Relaxed structures: Ti2Ag

Films of Ti2Ag with (001) faces were cut to different thicknesses. Each has the bulk's composition, and bare surfaces. The in-plane lattice was held at the bulk's, and all atoms relaxed.

Ti2Ag (I4/mmm), relaxed in PBE (SIESTA):
{"group": "I4/mmm", "cell": {"a": 2.949, "c": 12.011}, "sites": [["Ag", "2a", 0, 0, 0], ["Ti", "4e", 0, 0, 0.3276]]}

The (001) surface of Ti2Ag (I4/mmm), 5.9 Å film, relaxed in LDA (GPAW):
3
Lattice="2.8515 0 0 0 2.8515 0 0 0 17.0646" pbc="T T F"
Ti 0 0 6.587
Ag 1.426 1.426 8.532
Ti 0 0 10.477

The (001) surface of Ti2Ag (I4/mmm), 5.9 Å film, relaxed in PBE (SIESTA):
3
Lattice="2.9487 0 0 0 2.9487 0 0 0 17.0646" pbc="T T F"
Ti 0 0 6.536
Ag 1.474 1.474 8.532
Ti 0 0 10.528

The (001) surface of Ti2Ag (I4/mmm), 11.8 Å film, relaxed in LDA (GPAW):
6
Lattice="2.8515 0 0 0 2.8515 0 0 0 22.9859" pbc="T T F"
Ti 0 0 6.583
Ag 1.426 1.426 8.544
Ti 0 0 10.565
Ti 1.426 1.426 12.421
Ag 0 0 14.442
Ti 1.426 1.426 16.403

The (001) surface of Ti2Ag (I4/mmm), 11.8 Å film, relaxed in PBE (SIESTA):
6
Lattice="2.9487 0 0 0 2.9487 0 0 0 22.9859" pbc="T T F"
Ti 0 0 6.494
Ag 1.474 1.474 8.509
Ti 0 0 10.564
Ti 1.474 1.474 12.422
Ag 0 0 14.477
Ti 1.474 1.474 16.492

The (001) surface of Ti2Ag (I4/mmm), 17.8 Å film, relaxed in LDA (GPAW):
9
Lattice="2.8515 0 0 0 2.8515 0 0 0 28.9072" pbc="T T F"
Ti 0 0 6.583
Ag 1.426 1.426 8.539
Ti 0 0 10.564
Ti 1.426 1.426 12.422
Ag 0 0 14.454
Ti 1.426 1.426 16.485
Ti 0 0 18.343
Ag 1.426 1.426 20.368
Ti 0 0 22.324

The (001) surface of Ti2Ag (I4/mmm), 17.8 Å film, relaxed in PBE (SIESTA):
9
Lattice="2.9487 0 0 0 2.9487 0 0 0 28.9072" pbc="T T F"
Ti 0 0 6.455
Ag 1.474 1.474 8.465
Ti 0 0 10.521
Ti 1.474 1.474 12.382
Ag 0 0 14.454
Ti 1.474 1.474 16.525
Ti 0 0 18.386
Ag 1.474 1.474 20.442
Ti 0 0 22.452
